Crystal record: CrGaO3 (P63/mmc)

CrGaO3 was built from VGaO3 (P63/mmc) by replacing V by Cr.

Method
The geometry is from r2SCAN (our DFT code, 500 eV cutoff) under symmetry constraints. Values from the hybrid HSE06 (our DFT code) and PBEsol (our DFT code) follow a separate relaxation.

Computing times, on virtual CPUs of a shared AMD EPYC server
Method | k-points | One run
r2SCAN (our DFT code) | 11×11×3 | 48 s on 1 CPU
PBEsol (our DFT code) | 11×11×3 | 36 s on 1 CPU
TM (VASP) | 11×11×3 | not given
LAK (VASP) | 11×11×3 | not given
HSE12s (our DFT code) | 10×10×3 | 29 s on 8 CPUs
HSE06 (our DFT code) | 10×10×3 | 40 s on 8 CPUs
PBEsol+DMFT (w2dynamics) | 18×18×4 | not given
One run is the wall time to compute the 10-atom cell from scratch, at fixed geometry with those k-points, plus any analysis of its bands, orbitals and charges, which differs between methods. DMFT's k-points and times are for primitive cells, which can have fewer atoms, and one run covers its bands and all the iterations of its loop.

Bulk CrGaO3 was computed with parallel spins. At its relaxed geometry under PBEsol, the lower of two antiparallel starts ends within 15 meV per magnetic atom, so the true order is left open.

Structure
The crystal is hexagonal (P63/mmc). Its primitive cell in POSCAR format:
CrGaO3
1.0
3.1546 0 0
-1.5773 2.7319 0
0 0 11.7863
O Cr Ga
6 2 2
Direct
0 0 0.25
0 0 0.75
0.3333 0.6667 0.0799
0.6667 0.3333 0.9201
0.6667 0.3333 0.5799
0.3333 0.6667 0.4201
0 0 0
0 0 0.5
0.3333 0.6667 0.25
0.6667 0.3333 0.75

Properties
Band gap (eV): r2SCAN gives 2.54, HSE06 gives 4.26, PBEsol gives 1.20
Formation energy (eV/atom): r2SCAN gives −2.200, HSE06 gives −2.102, PBEsol gives −1.878
Spin moment per atom (μB): r2SCAN gives 0.60, HSE06 gives 0.60, PBEsol gives 0.60
Volume per atom (Å³): r2SCAN gives 10.16, HSE06 gives 10.13, PBEsol gives 10.11
Bulk modulus (GPa): HSE06 gives 224, PBEsol gives 214
Harmonic-mean electron mass (m_e): r2SCAN gives 0.412, HSE06 gives 0.405, PBEsol gives 0.398

In r2SCAN the valence edge is mainly Cr d; the conduction edge is mainly Ga s and O s. Dynamical mean-field theory (PBEsol+DMFT in w2dynamics; U = 5.7 eV and J = 0.7 eV on Cr d; a static U of 8 eV on O p) describes the paramagnet at 600 K. Such results depend on U and J, and a gap is typically 0.6 eV off. The paramagnet is an insulator, whose states are 83% Cr d just below the gap and 79% just above. It has a gap of about 3.1 eV and unscreened d moments of up to 3.0 μB.

Stability
At 0 K, r2SCAN finds no imaginary vibration at the zone centre.